Relaxed structures: MgY2Rh

One point defect at a time was put into MgY2Rh: Rh vacancy; He interstitial. The perfect cell has 32 atoms. Its lattice was held, and the atoms relaxed.

MgY2Rh (P4/mmm), relaxed in PBEsol:
{"group": "P4/mmm", "cell": {"a": 3.466, "c": 7.753}, "sites": [["Mg", "1c", 0.5, 0.5, 0], ["Rh", "1d", 0.5, 0.5, 0.5], ["Y", "2g", 0, 0, 0.2915]]}

A neutral Rh vacancy in MgY2Rh (P4/mmm), 32-atom cell, relaxed in r2SCAN:
{"group": "I4/mmm", "cell": {"a": 9.909, "c": 15.642}, "sites": [["Mg", "4d", 0, 0.5, 0.25], ["Mg", "4e", 0, 0, 0.2485], ["Mg", "8f", 0.25, 0.25, 0.25], ["Rh", "2b", 0, 0, 0.5], ["Rh", "4c", 0, 0.5, 0], ["Rh", "8h", 0.2492, 0.2492, 0], ["Y", "16n", 0, 0.2504, 0.3954], ["Y", "16n", 0, 0.2512, 0.1038]]}

A neutral Rh vacancy in MgY2Rh (P4/mmm), 32-atom cell, relaxed in PBEsol:
{"group": "I4/mmm", "cell": {"a": 9.805, "c": 15.506}, "sites": [["Mg", "4d", 0, 0.5, 0.25], ["Mg", "4e", 0, 0, 0.2487], ["Mg", "8f", 0.25, 0.25, 0.25], ["Rh", "2b", 0, 0, 0.5], ["Rh", "4c", 0, 0.5, 0], ["Rh", "8h", 0.2496, 0.2496, 0], ["Y", "16n", 0, 0.2506, 0.3956], ["Y", "16n", 0, 0.2513, 0.1035]]}

A neutral He interstitial in MgY2Rh (P4/mmm), 32-atom cell, relaxed in r2SCAN:
{"group": "I4/mmm", "cell": {"a": 9.909, "c": 15.642}, "sites": [["He", "2a", 0, 0, 0], ["Mg", "8i", 0, 0.2688, 0], ["Mg", "8j", 0, 0.2507, 0.5], ["Rh", "16n", 0, 0.2481, 0.2504], ["Y", "4e", 0, 0, 0.1461], ["Y", "4e", 0, 0, 0.3561], ["Y", "8g", 0, 0.5, 0.1476], ["Y", "16m", 0.2498, 0.2498, 0.1453]]}

A neutral He interstitial in MgY2Rh (P4/mmm), 32-atom cell, relaxed in PBEsol:
{"group": "I4/mmm", "cell": {"a": 9.805, "c": 15.506}, "sites": [["He", "2a", 0, 0, 0], ["Mg", "8i", 0, 0.2686, 0], ["Mg", "8j", 0, 0.2503, 0.5], ["Rh", "16n", 0, 0.2478, 0.2503], ["Y", "4e", 0, 0, 0.1458], ["Y", "4e", 0, 0, 0.3555], ["Y", "8g", 0, 0.5, 0.148], ["Y", "16m", 0.2499, 0.2499, 0.1457]]}
